Relaxed structures: Fe3Co7Pd2

One point defect at a time was put into Fe3Co7Pd2: Pd-on-Fe antisite (next to 8 Co and 4 Fe); H interstitial. The perfect cell has 36 atoms. Its lattice was held, and the atoms relaxed.

Fe3Co7Pd2 (Pmmm), spin-polarized, relaxed in r2SCAN:
{"group": "Pmmm", "cell": {"a": 2.571, "b": 7.135, "c": 7.745}, "sites": [["Co", "1e", 0, 0.5, 0], ["Co", "2r", 0, 0.5, 0.3128], ["Co", "4v", 0.5, 0.2624, 0.1589], ["Fe", "1a", 0, 0, 0], ["Fe", "2q", 0, 0, 0.3135], ["Pd", "2p", 0.5, 0.2544, 0.5]]}

Fe3Co7Pd2 (Pmmm), spin-polarized, relaxed in PBEsol:
{"group": "Pmmm", "cell": {"a": 2.549, "b": 7.042, "c": 7.664}, "sites": [["Co", "1e", 0, 0.5, 0], ["Co", "2r", 0, 0.5, 0.3122], ["Co", "4v", 0.5, 0.259, 0.1581], ["Fe", "1a", 0, 0, 0], ["Fe", "2q", 0, 0, 0.3137], ["Pd", "2p", 0.5, 0.2534, 0.5]]}

A neutral Pd-on-Fe antisite (next to 8 Co and 4 Fe) in Fe3Co7Pd2 (Pmmm), 36-atom cell, spin-polarized, relaxed in r2SCAN:
{"group": "Pmmm", "cell": {"a": 7.135, "b": 7.714, "c": 7.745}, "sites": [["Co", "8A", 0.2623, 0.1677, 0.1598], ["Co", "1b", 0.5, 0, 0], ["Co", "2o", 0.5, 0.3339, 0], ["Co", "2s", 0.5, 0, 0.3111], ["Co", "4v", 0.5, 0.3341, 0.3129], ["Co", "4x", 0.2599, 0.5, 0.1588], ["Fe", "2m", 0, 0.3332, 0], ["Fe", "2q", 0, 0, 0.3224], ["Fe", "4u", 0, 0.334, 0.3169], ["Pd", "1a", 0, 0, 0], ["Pd", "2l", 0.2554, 0.5, 0.5], ["Pd", "4z", 0.2571, 0.1667, 0.5]]}

A neutral Pd-on-Fe antisite (next to 8 Co and 4 Fe) in Fe3Co7Pd2 (Pmmm), 36-atom cell, spin-polarized, relaxed in PBEsol:
{"group": "Pmmm", "cell": {"a": 7.042, "b": 7.647, "c": 7.664}, "sites": [["Co", "8A", 0.2604, 0.1689, 0.1601], ["Co", "1b", 0.5, 0, 0], ["Co", "2o", 0.5, 0.3345, 0], ["Co", "2s", 0.5, 0, 0.3115], ["Co", "4v", 0.5, 0.3347, 0.3122], ["Co", "4x", 0.2569, 0.5, 0.1586], ["Fe", "2m", 0, 0.3341, 0], ["Fe", "2q", 0, 0, 0.323], ["Fe", "4u", 0, 0.3337, 0.3161], ["Pd", "1a", 0, 0, 0], ["Pd", "2l", 0.2536, 0.5, 0.5], ["Pd", "4z", 0.256, 0.167, 0.5]]}

A neutral H interstitial in Fe3Co7Pd2 (Pmmm), 36-atom cell, spin-polarized, relaxed in r2SCAN:
{"group": "Pmm2", "cell": {"a": 7.714, "b": 7.745, "c": 7.135}, "sites": [["Co", "1c", 0.5, 0, 0.508], ["Co", "2e", 0.1661, 0, 0.5006], ["Co", "2g", 0, 0.1584, 0.2624], ["Co", "2g", 0, 0.1589, 0.7382], ["Co", "2h", 0.5, 0.3143, 0.5008], ["Co", "4i", 0.1659, 0.3133, 0.5005], ["Co", "4i", 0.3303, 0.1609, 0.2626], ["Co", "4i", 0.3321, 0.16, 0.7378], ["Fe", "1c", 0.5, 0, 0.9921], ["Fe", "2e", 0.1663, 0, 0.9998], ["Fe", "2h", 0.5, 0.3146, 0.9991], ["Fe", "4i", 0.1668, 0.3137, 0.0002], ["H", "1c", 0.5, 0, 0.2517], ["Pd", "1b", 0, 0.5, 0.2542], ["Pd", "1b", 0, 0.5, 0.7466], ["Pd", "2f", 0.3331, 0.5, 0.7455], ["Pd", "2f", 0.3333, 0.5, 0.2546]]}

A neutral H interstitial in Fe3Co7Pd2 (Pmmm), 36-atom cell, spin-polarized, relaxed in PBEsol:
{"group": "Pmm2", "cell": {"a": 7.647, "b": 7.664, "c": 7.042}, "sites": [["Co", "1c", 0.5, 0, 0.5076], ["Co", "2e", 0.1665, 0, 0.5011], ["Co", "2g", 0, 0.1579, 0.2591], ["Co", "2g", 0, 0.1586, 0.7416], ["Co", "2h", 0.5, 0.3136, 0.501], ["Co", "4i", 0.1657, 0.3128, 0.5005], ["Co", "4i", 0.3307, 0.1609, 0.2583], ["Co", "4i", 0.3325, 0.1594, 0.7415], ["Fe", "1c", 0.5, 0, 0.993], ["Fe", "2e", 0.1663, 0, 0.9995], ["Fe", "2h", 0.5, 0.315, 0.9993], ["Fe", "4i", 0.1666, 0.3139, 0.0004], ["H", "1c", 0.5, 0, 0.25], ["Pd", "1b", 0, 0.5, 0.2532], ["Pd", "1b", 0, 0.5, 0.7478], ["Pd", "2f", 0.3331, 0.5, 0.7468], ["Pd", "2f", 0.3333, 0.5, 0.2537]]}
